Trigonal Ti5VC4 from first principles

The starting structure is that of Ti3C2 (P6_3/mmc), with 1/6 of the Ti replaced by V in one ordered arrangement.

Method
PBEsol: plane-wave DFT (VASP), gave the structure
PET-OMat-S: machine-learned potential, relaxed for itself

Computing times, on virtual CPUs of a shared server
Method | k-points | One run
PBEsol (VASP) | 12×12×2 | 3.1 min on 1 CPU
LAK (VASP) | 12×12×2 | 4.7 min on 2 CPUs
PET-OMat-S | n/a | under 1 s on 1 CPU
One run is the wall time to compute the 10-atom cell from scratch, at fixed geometry with those k-points, plus any analysis of its bands, orbitals and charges, which differs between methods.

A machine-learned potential finds that this structure, once disturbed, distorts and gains at least 50 meV per atom. The density of states is a broadened average over interpolated bands, and can be 20% or more from the value at the Fermi level itself. The formation energy's elemental references include diamond-cubic C.

Properties
Formation energy (eV/atom): PBEsol gives −0.701, PET-OMat-S gives −0.669
Volume per atom (Å³): PBEsol gives 11.73, PET-OMat-S gives 12.04
Density of states at E_F (states/eV per atom): PBEsol gives 0.42

It has no band gap in PBEsol, and the states at the Fermi level are mainly Ti d.

Stability
At 0 K, PET-OMat-S finds it unstable against strain.

Structure
The crystal is trigonal (P-3m1). Its primitive cell in extended XYZ format, in Å:
10
Lattice="3.0239 0 0 -1.5119 2.6187 0 0 0 14.8155" pbc="T T T"
C 1.512 0.873 13.529
C 0 1.746 6.218
C 1.512 0.873 8.597
C 0 1.746 1.286
Ti 0 1.746 12.468
Ti 1.512 0.873 5.159
Ti 1.512 0.873 2.348
Ti 0 1.746 9.656
Ti 0 0 0
V 0 0 7.408